Relaxed structures: Fe3PtPd3Ni5

One point defect at a time was put into Fe3PtPd3Ni5: Pt-on-Fe antisite (next to 6 Ni, 4 Pd and 2 Pt); Fe-on-Pd antisite (next to 4 Fe, 3 Ni, 3 Pd and 2 Pt); Ni-on-Pd antisite (next to 4 Fe, 3 Ni, 3 Pd and 2 Pt). The perfect cell has 24 atoms. Its lattice was held, and the atoms relaxed.

Fe3PtPd3Ni5 (Pm), spin-polarized, relaxed in r2SCAN:
{"group": "Pm", "cell": {"a": 5.291, "b": 3.625, "c": 8.286, "beta": 108.37}, "sites": [["Fe", "1a", 0.0067, 0, 0.0147], ["Fe", "1a", 0.3153, 0, 0.6534], ["Fe", "1a", 0.6867, 0, 0.3378], ["Ni", "1a", 0.1551, 0, 0.3278], ["Ni", "1a", 0.8377, 0, 0.6558], ["Ni", "1b", 0.3184, 0.5, 0.1684], ["Ni", "1b", 0.8464, 0.5, 0.1788], ["Ni", "1b", 0.9987, 0.5, 0.4937], ["Pd", "1a", 0.5097, 0, 0.0199], ["Pd", "1b", 0.4958, 0.5, 0.4899], ["Pd", "1b", 0.6694, 0.5, 0.8327], ["Pt", "1b", 0.16, 0.5, 0.8272]]}

Fe3PtPd3Ni5 (Pm), spin-polarized, relaxed in PBEsol:
{"group": "Pm", "cell": {"a": 5.246, "b": 3.596, "c": 8.222, "beta": 108.46}, "sites": [["Fe", "1a", 0.0074, 0, 0.0156], ["Fe", "1a", 0.3149, 0, 0.6533], ["Fe", "1a", 0.6864, 0, 0.3372], ["Ni", "1a", 0.1552, 0, 0.329], ["Ni", "1a", 0.8375, 0, 0.6557], ["Ni", "1b", 0.3187, 0.5, 0.1687], ["Ni", "1b", 0.8471, 0.5, 0.1787], ["Ni", "1b", 0.9986, 0.5, 0.4937], ["Pd", "1a", 0.5089, 0, 0.0182], ["Pd", "1b", 0.4959, 0.5, 0.4902], ["Pd", "1b", 0.6694, 0.5, 0.8325], ["Pt", "1b", 0.1601, 0.5, 0.8273]]}

A neutral Pt-on-Fe antisite (next to 6 Ni, 4 Pd and 2 Pt) in Fe3PtPd3Ni5 (Pm), 24-atom cell, spin-polarized, relaxed in r2SCAN:
24
Lattice="-5.2906 3.6254 -0.0112 -5.2906 -3.6254 -0.0112 2.662 0 7.8696" pbc="T T T"
Pd -7.904 0 0.144
Fe -5.286 0 0.114
Pd -2.675 0 0.125
Pt -0.004 0 0.125
Ni -4.017 -1.781 1.343
Ni -4.017 1.781 1.343
Ni -6.589 -1.798 1.426
Ni -6.589 1.798 1.426
Fe -7.831 0 2.646
Ni -5.319 0 2.574
Fe -2.581 0 2.632
Ni -0.074 0 2.649
Pd -3.957 -1.815 3.844
Pd -3.957 1.815 3.844
Ni -6.604 -1.805 3.864
Ni -6.604 1.805 3.864
Ni -7.875 0 5.138
Fe -5.327 0 5.126
Ni -2.586 0 5.12
Fe -0.044 0 5.14
Pd -3.941 -1.771 6.51
Pt -1.316 -1.791 6.46
Pd -3.941 1.771 6.51
Pt -1.316 1.791 6.46

A neutral Pt-on-Fe antisite (next to 6 Ni, 4 Pd and 2 Pt) in Fe3PtPd3Ni5 (Pm), 24-atom cell, spin-polarized, relaxed in PBEsol:
24
Lattice="-5.2463 3.5956 -0.0066 -5.2463 -3.5956 -0.0066 2.6331 0 7.8028" pbc="T T T"
Pd -7.84 0 0.129
Fe -5.244 0 0.122
Pd -2.654 0 0.116
Pt -0.005 0 0.125
Ni -3.977 -1.765 1.34
Ni -3.977 1.765 1.34
Ni -6.537 -1.776 1.417
Ni -6.537 1.776 1.417
Fe -7.768 0 2.624
Ni -5.283 0 2.567
Fe -2.555 0 2.608
Ni -0.069 0 2.636
Ni -6.55 -1.79 3.84
Pd -3.927 -1.797 3.82
Ni -6.55 1.79 3.84
Pd -3.927 1.797 3.82
Ni -7.817 0 5.103
Fe -5.293 0 5.091
Ni -2.568 0 5.079
Fe -0.05 0 5.097
Pt -1.311 -1.773 6.412
Pt -1.311 1.773 6.412
Pd -3.916 -1.759 6.459
Pd -3.916 1.759 6.459

A neutral Fe-on-Pd antisite (next to 4 Fe, 3 Ni, 3 Pd and 2 Pt) in Fe3PtPd3Ni5 (Pm), 24-atom cell, spin-polarized, relaxed in r2SCAN:
24
Lattice="-5.2906 3.6254 -0.0112 -5.2906 -3.6254 -0.0112 2.662 0 7.8696" pbc="T T T"
Pd -7.908 -0.02 0.1
Fe -5.287 -0.003 0.095
Pd -2.617 0.02 0.111
Fe 0.004 0.003 0.106
Ni -4.02 -1.813 1.326
Ni -4.042 1.813 1.307
Ni -6.525 -1.813 1.366
Ni -6.584 1.813 1.39
Fe -7.843 0.004 2.629
Ni -5.328 0.001 2.569
Fe -2.552 -0.004 2.641
Ni -0.037 -0.001 2.58
Pd -3.954 1.813 3.842
Ni -6.604 -1.813 3.858
Pd -3.974 -1.813 3.882
Ni -6.607 1.813 3.885
Fe -5.333 0.01 5.139
Fe -0.043 -0.01 5.15
Ni -7.917 0 5.178
Ni -2.627 0 5.19
Fe -3.943 -1.813 6.542
Pt -1.383 -1.813 6.533
Pd -3.937 1.813 6.543
Pt -1.29 1.813 6.467

A neutral Fe-on-Pd antisite (next to 4 Fe, 3 Ni, 3 Pd and 2 Pt) in Fe3PtPd3Ni5 (Pm), 24-atom cell, spin-polarized, relaxed in PBEsol:
24
Lattice="-5.2463 3.5956 -0.0066 -5.2463 -3.5956 -0.0066 2.6331 0 7.8028" pbc="T T T"
Pd -7.847 -0.024 0.097
Fe -5.255 -0.019 0.09
Pd -2.601 0.024 0.104
Fe -0.009 0.019 0.097
Ni -3.986 -1.798 1.321
Ni -4.016 1.798 1.303
Ni -6.478 -1.798 1.361
Ni -6.531 1.798 1.38
Fe -7.779 0.003 2.613
Ni -5.288 0 2.559
Fe -2.532 -0.003 2.62
Ni -0.042 0 2.566
Ni -6.549 -1.798 3.833
Pd -3.924 1.798 3.819
Pd -3.939 -1.798 3.855
Ni -6.549 1.798 3.854
Ni -7.851 0.004 5.14
Fe -5.278 -0.004 5.112
Ni -2.605 -0.004 5.146
Fe -0.032 0.004 5.118
Pt -1.289 1.798 6.42
Fe -3.914 -1.798 6.49
Pt -1.376 -1.798 6.478
Pd -3.91 1.798 6.494

A neutral Ni-on-Pd antisite (next to 4 Fe, 3 Ni, 3 Pd and 2 Pt) in Fe3PtPd3Ni5 (Pm), 24-atom cell, spin-polarized, relaxed in r2SCAN:
24
Lattice="-5.2906 3.6254 -0.0112 -5.2906 -3.6254 -0.0112 2.662 0 7.8696" pbc="T T T"
Pd -7.91 -0.027 0.102
Fe -5.304 -0.024 0.08
Pd -2.619 0.027 0.113
Fe -0.013 0.024 0.091
Ni -4.012 -1.813 1.33
Ni -4.051 1.813 1.301
Ni -6.553 -1.813 1.366
Ni -6.577 1.813 1.386
Fe -7.841 0.007 2.632
Ni -5.328 -0.004 2.565
Fe -2.55 -0.007 2.643
Ni -0.037 0.004 2.576
Pd -3.957 1.813 3.841
Ni -6.605 -1.813 3.861
Pd -3.963 -1.813 3.895
Ni -6.599 1.813 3.882
Ni -7.905 0.01 5.172
Fe -5.321 -0.005 5.154
Ni -2.614 -0.01 5.183
Fe -0.03 0.005 5.165
Ni -3.944 -1.813 6.541
Pt -1.391 -1.813 6.525
Pd -3.937 1.813 6.54
Pt -1.292 1.813 6.482

A neutral Ni-on-Pd antisite (next to 4 Fe, 3 Ni, 3 Pd and 2 Pt) in Fe3PtPd3Ni5 (Pm), 24-atom cell, spin-polarized, relaxed in PBEsol:
24
Lattice="-5.2463 3.5956 -0.0066 -5.2463 -3.5956 -0.0066 2.6331 0 7.8028" pbc="T T T"
Pd -7.845 -0.028 0.098
Fe -5.26 -0.027 0.089
Pd -2.599 0.028 0.104
Fe -0.013 0.027 0.096
Ni -3.978 -1.798 1.323
Ni -4.019 1.798 1.297
Ni -6.497 -1.798 1.363
Ni -6.522 1.798 1.381
Fe -7.777 0.006 2.613
Ni -5.288 -0.003 2.557
Fe -2.531 -0.006 2.62
Ni -0.042 0.003 2.564
Ni -6.553 -1.798 3.836
Pd -3.928 1.798 3.815
Pd -3.933 -1.798 3.867
Ni -6.547 1.798 3.854
Ni -7.842 0.01 5.133
Fe -5.28 -0.008 5.116
Ni -2.596 -0.01 5.14
Fe -0.034 0.008 5.123
Pt -1.289 1.798 6.433
Ni -3.917 -1.798 6.488
Pt -1.382 -1.798 6.47
Pd -3.911 1.798 6.489
